Relaxed structures: Ta2O5

The amount of Hf in Ta2O5 was varied, by putting it in place of one Ta atom in cells of 28 and 14 atoms. In each cell the atoms and the lattice relaxed.

Hf substituting for Ta in Ta2O5 (Pmmn), 12.5% Hf, spin-polarized, relaxed in PBEsol (VASP):
28
Lattice="-3.8832 0.0012 3.8592 -3.8832 0.0012 -3.8592 0.0039 -13.0847 0" pbc="T T T"
O -3.878 -10.561 -1.89
Ta -3.906 -8.439 -1.932
O -1.946 -8.431 -1.931
O -3.88 -6.518 -1.904
O -5.818 -4.566 -1.93
Ta -3.87 -4.624 -1.926
O -3.88 -2.429 -1.926
O -5.77 -11.327 0
O -1.981 -11.326 0
Hf -7.757 -11.143 0
Ta -3.874 -11.131 0
O -3.883 -8.94 0
O -0.002 -8.91 0
O -7.762 -4.148 0
O -3.879 -4.12 0
O -5.819 -1.983 0
O -1.944 -1.984 0
Ta -3.884 -1.902 0
Ta -0.001 -1.922 0
O -7.764 -0.074 0
O -3.88 -0.023 0
O -3.878 -10.561 1.89
Ta -3.906 -8.439 1.932
O -1.946 -8.431 1.931
O -3.88 -6.518 1.904
O -5.818 -4.566 1.93
Ta -3.87 -4.624 1.926
O -3.88 -2.429 1.926

Hf substituting for Ta in Ta2O5 (Pmmn), 25% Hf, spin-polarized, relaxed in PBEsol (VASP):
14
Lattice="0 0 3.8746 -3.8902 0.0003 0 0.001 -13.1551 0" pbc="T T T"
O -1.944 -11.548 0
Hf -3.889 -11.179 0
O -0.001 -8.916 0
O -3.889 -4.173 0
O -1.945 -2.012 0
Ta 0 -1.935 0
O -3.89 -0.086 0
O 0.001 -10.542 1.937
Ta -0.003 -8.479 1.937
O -1.947 -8.413 1.937
O 0 -6.533 1.937
Ta -3.887 -4.648 1.937
O -1.943 -4.587 1.937
O -3.889 -2.456 1.937
